Relaxed structures: MnIr3

In MnIr3, a fraction x of the Mn atoms was replaced by Fe. Every composition used one cell of 16 atoms with 4 of these sites, and the atoms and the lattice relaxed.

MnFeIr6 (P4/mmm), spin-polarized, relaxed in PBEsol (GPAW) (doubtful):
{"group": "P4/mmm", "cell": {"a": 5.334, "c": 3.767}, "sites": [["Fe", "1a", 0, 0, 0], ["Ir", "2f", 0, 0.5, 0], ["Ir", "4k", 0.2512, 0.2512, 0.5], ["Mn", "1c", 0.5, 0.5, 0]]}
